Relaxed structures: In3Al2P2Sb3

A uniaxial stress strained In3Al2P2Sb3 along [1-100]. Positive strain is tensile. Indices refer to the conventional cell of the ordered crystal (R3m). The atoms and the rest of the lattice relaxed, so that the only stress is the imposed one.

In3Al2P2Sb3 (R3m), relaxed in r2SCAN (VASP):
{"group": "R3m", "cell": {"a": 4.346, "c": 53.156}, "sites": [["Al", "3a", 0, 0, 0.8061], ["Al", "3a", 0, 0, 0.9983], ["In", "3a", 0, 0, 0.1985], ["In", "3a", 0, 0, 0.4029], ["In", "3a", 0, 0, 0.5947], ["P", "3a", 0, 0, 0.2467], ["P", "3a", 0, 0, 0.8505], ["Sb", "3a", 0, 0, 0.0483], ["Sb", "3a", 0, 0, 0.4558], ["Sb", "3a", 0, 0, 0.6482]]}

In3Al2P2Sb3 (R3m), relaxed in PBEsol (VASP):
{"group": "R3m", "cell": {"a": 4.33, "c": 52.96}, "sites": [["Al", "3a", 0, 0, 0.0019], ["Al", "3a", 0, 0, 0.1937], ["In", "3a", 0, 0, 0.4056], ["In", "3a", 0, 0, 0.597], ["In", "3a", 0, 0, 0.8014], ["P", "3a", 0, 0, 0.1492], ["P", "3a", 0, 0, 0.7532], ["Sb", "3a", 0, 0, 0.3522], ["Sb", "3a", 0, 0, 0.5442], ["Sb", "3a", 0, 0, 0.9517]]}

In3Al2P2Sb3 (R3m), relaxed in SOGGA (VASP):
{"group": "R3m", "cell": {"a": 4.314, "c": 52.79}, "sites": [["Al", "3a", 0, 0, 0.0019], ["Al", "3a", 0, 0, 0.1937], ["In", "3a", 0, 0, 0.4057], ["In", "3a", 0, 0, 0.5969], ["In", "3a", 0, 0, 0.8014], ["P", "3a", 0, 0, 0.149], ["P", "3a", 0, 0, 0.7532], ["Sb", "3a", 0, 0, 0.3523], ["Sb", "3a", 0, 0, 0.5441], ["Sb", "3a", 0, 0, 0.9517]]}

In3Al2P2Sb3 (R3m), -1.2% uniaxial strain along [1-100], relaxed in r2SCAN (VASP):
{"group": "Cm", "cell": {"a": 7.437, "b": 4.365, "c": 17.915, "beta": 97.64}, "sites": [["Al", "2a", 0.0007, 0, 0.005], ["Al", "2a", 0.1936, 0, 0.5815], ["In", "2a", 0.0959, 0.5, 0.7911], ["In", "2a", 0.3011, 0.5, 0.4042], ["In", "2a", 0.4046, 0, 0.2157], ["P", "2a", 0.1503, 0, 0.4485], ["P", "2a", 0.2538, 0.5, 0.26], ["Sb", "2a", 0.0453, 0.5, 0.6328], ["Sb", "2a", 0.3522, 0, 0.0558], ["Sb", "2a", 0.4524, 0.5, 0.8553]]}

In3Al2P2Sb3 (R3m), -1.2% uniaxial strain along [1-100], relaxed in PBEsol (VASP):
{"group": "Cm", "cell": {"a": 7.41, "b": 4.353, "c": 17.846, "beta": 97.62}, "sites": [["Al", "2a", 0.0003, 0, 0.0057], ["Al", "2a", 0.1936, 0, 0.581], ["In", "2a", 0.0952, 0.5, 0.7906], ["In", "2a", 0.3011, 0.5, 0.404], ["In", "2a", 0.405, 0, 0.2167], ["P", "2a", 0.1503, 0, 0.4476], ["P", "2a", 0.2539, 0.5, 0.2597], ["Sb", "2a", 0.0457, 0.5, 0.6326], ["Sb", "2a", 0.3521, 0, 0.0567], ["Sb", "2a", 0.4529, 0.5, 0.8554]]}

In3Al2P2Sb3 (R3m), -1.2% uniaxial strain along [1-100], relaxed in SOGGA (VASP):
{"group": "Cm", "cell": {"a": 7.383, "b": 4.338, "c": 17.788, "beta": 97.61}, "sites": [["Al", "2a", 0.0001, 0, 0.0058], ["Al", "2a", 0.1936, 0, 0.5807], ["In", "2a", 0.095, 0.5, 0.7904], ["In", "2a", 0.3012, 0.5, 0.4041], ["In", "2a", 0.4051, 0, 0.2171], ["P", "2a", 0.1503, 0, 0.4472], ["P", "2a", 0.254, 0.5, 0.2597], ["Sb", "2a", 0.0458, 0.5, 0.6325], ["Sb", "2a", 0.3521, 0, 0.0571], ["Sb", "2a", 0.4528, 0.5, 0.8555]]}

In3Al2P2Sb3 (R3m), +1.2% uniaxial strain along [1-100], relaxed in r2SCAN (VASP):
{"group": "Cm", "cell": {"a": 7.618, "b": 4.329, "c": 17.876, "beta": 98.46}, "sites": [["Al", "2a", 0.0027, 0, 0.0053], ["Al", "2a", 0.1942, 0, 0.5819], ["In", "2a", 0.0984, 0.5, 0.7916], ["In", "2a", 0.3018, 0.5, 0.4046], ["In", "2a", 0.4057, 0, 0.216], ["P", "2a", 0.1487, 0, 0.4483], ["P", "2a", 0.2527, 0.5, 0.2597], ["Sb", "2a", 0.0432, 0.5, 0.6324], ["Sb", "2a", 0.3515, 0, 0.0553], ["Sb", "2a", 0.4511, 0.5, 0.8548]]}

In3Al2P2Sb3 (R3m), +1.2% uniaxial strain along [1-100], relaxed in PBEsol (VASP):
{"group": "Cm", "cell": {"a": 7.589, "b": 4.308, "c": 17.81, "beta": 98.47}, "sites": [["Al", "2a", 0.0035, 0, 0.006], ["Al", "2a", 0.1939, 0, 0.5814], ["In", "2a", 0.0984, 0.5, 0.791], ["In", "2a", 0.3017, 0.5, 0.4043], ["In", "2a", 0.4062, 0, 0.2171], ["P", "2a", 0.1482, 0, 0.4474], ["P", "2a", 0.2525, 0.5, 0.2593], ["Sb", "2a", 0.0427, 0.5, 0.6322], ["Sb", "2a", 0.3523, 0, 0.0563], ["Sb", "2a", 0.4505, 0.5, 0.855]]}

In3Al2P2Sb3 (R3m), +1.2% uniaxial strain along [1-100], relaxed in SOGGA (VASP):
{"group": "Cm", "cell": {"a": 7.562, "b": 4.292, "c": 17.751, "beta": 98.47}, "sites": [["Al", "2a", 0.0038, 0, 0.0061], ["Al", "2a", 0.1937, 0, 0.581], ["In", "2a", 0.0984, 0.5, 0.7908], ["In", "2a", 0.3017, 0.5, 0.4044], ["In", "2a", 0.4064, 0, 0.2175], ["P", "2a", 0.1479, 0, 0.4469], ["P", "2a", 0.2525, 0.5, 0.2593], ["Sb", "2a", 0.0425, 0.5, 0.6321], ["Sb", "2a", 0.3525, 0, 0.0567], ["Sb", "2a", 0.4505, 0.5, 0.8551]]}

In3Al2P2Sb3 (R3m), +2.4% uniaxial strain along [1-100], relaxed in r2SCAN (VASP):
{"group": "Cm", "cell": {"a": 7.708, "b": 4.313, "c": 17.856, "beta": 98.83}, "sites": [["Al", "2a", 0.0037, 0, 0.0055], ["Al", "2a", 0.1944, 0, 0.582], ["In", "2a", 0.0994, 0.5, 0.7918], ["In", "2a", 0.3021, 0.5, 0.4047], ["In", "2a", 0.4063, 0, 0.2163], ["P", "2a", 0.148, 0, 0.4481], ["P", "2a", 0.2522, 0.5, 0.2595], ["Sb", "2a", 0.0422, 0.5, 0.6322], ["Sb", "2a", 0.3513, 0, 0.0551], ["Sb", "2a", 0.4505, 0.5, 0.8546]]}

In3Al2P2Sb3 (R3m), +2.4% uniaxial strain along [1-100], relaxed in PBEsol (VASP):
{"group": "Cm", "cell": {"a": 7.68, "b": 4.292, "c": 17.784, "beta": 98.87}, "sites": [["Al", "2a", 0.0044, 0, 0.0062], ["Al", "2a", 0.1942, 0, 0.5815], ["In", "2a", 0.0995, 0.5, 0.7913], ["In", "2a", 0.302, 0.5, 0.4045], ["In", "2a", 0.4069, 0, 0.2173], ["P", "2a", 0.1474, 0, 0.4473], ["P", "2a", 0.252, 0.5, 0.2591], ["Sb", "2a", 0.0417, 0.5, 0.632], ["Sb", "2a", 0.3519, 0, 0.056], ["Sb", "2a", 0.45, 0.5, 0.8548]]}

In3Al2P2Sb3 (R3m), +2.4% uniaxial strain along [1-100], relaxed in SOGGA (VASP):
{"group": "Cm", "cell": {"a": 7.652, "b": 4.275, "c": 17.722, "beta": 98.87}, "sites": [["Al", "2a", 0.0049, 0, 0.0063], ["Al", "2a", 0.1939, 0, 0.5812], ["In", "2a", 0.0996, 0.5, 0.7912], ["In", "2a", 0.302, 0.5, 0.4046], ["In", "2a", 0.4071, 0, 0.2176], ["P", "2a", 0.147, 0, 0.4468], ["P", "2a", 0.252, 0.5, 0.2591], ["Sb", "2a", 0.0414, 0.5, 0.6319], ["Sb", "2a", 0.3522, 0, 0.0564], ["Sb", "2a", 0.4501, 0.5, 0.8548]]}

In3Al2P2Sb3 (R3m), +2.4% uniaxial strain along [1-100], other dimensions held, relaxed in r2SCAN (VASP):
{"group": "Cm", "cell": {"a": 7.708, "b": 4.346, "c": 17.904, "beta": 98.25}, "sites": [["Al", "2a", 0.3062, 0.5, 0.418], ["Al", "2a", 0.4966, 0.5, 0.9946], ["In", "2a", 0.0933, 0.5, 0.7838], ["In", "2a", 0.1978, 0, 0.5953], ["In", "2a", 0.4007, 0, 0.2081], ["P", "2a", 0.2471, 0, 0.7404], ["P", "2a", 0.3516, 0.5, 0.5517], ["Sb", "2a", 0.0497, 0, 0.1455], ["Sb", "2a", 0.1488, 0.5, 0.945], ["Sb", "2a", 0.4582, 0, 0.3677]]}

In3Al2P2Sb3 (R3m), +2.4% uniaxial strain along [1-100], other dimensions held, relaxed in PBEsol (VASP):
{"group": "Cm", "cell": {"a": 7.679, "b": 4.33, "c": 17.838, "beta": 98.25}, "sites": [["Al", "2a", 0.3066, 0.5, 0.4184], ["Al", "2a", 0.4958, 0.5, 0.994], ["In", "2a", 0.0927, 0.5, 0.7828], ["In", "2a", 0.1979, 0, 0.5955], ["In", "2a", 0.4006, 0, 0.2086], ["P", "2a", 0.2472, 0, 0.7408], ["P", "2a", 0.3521, 0.5, 0.5525], ["Sb", "2a", 0.0501, 0, 0.1454], ["Sb", "2a", 0.1482, 0.5, 0.9441], ["Sb", "2a", 0.4588, 0, 0.3679]]}

In3Al2P2Sb3 (R3m), +2.4% uniaxial strain along [1-100], other dimensions held, relaxed in SOGGA (VASP):
{"group": "Cm", "cell": {"a": 7.652, "b": 4.314, "c": 17.78, "beta": 98.25}, "sites": [["Al", "2a", 0.3068, 0.5, 0.4187], ["Al", "2a", 0.4954, 0.5, 0.9939], ["In", "2a", 0.0925, 0.5, 0.7825], ["In", "2a", 0.1979, 0, 0.5954], ["In", "2a", 0.4007, 0, 0.2087], ["P", "2a", 0.2472, 0, 0.7407], ["P", "2a", 0.3524, 0.5, 0.553], ["Sb", "2a", 0.0502, 0, 0.1453], ["Sb", "2a", 0.1478, 0.5, 0.9437], ["Sb", "2a", 0.4591, 0, 0.368]]}
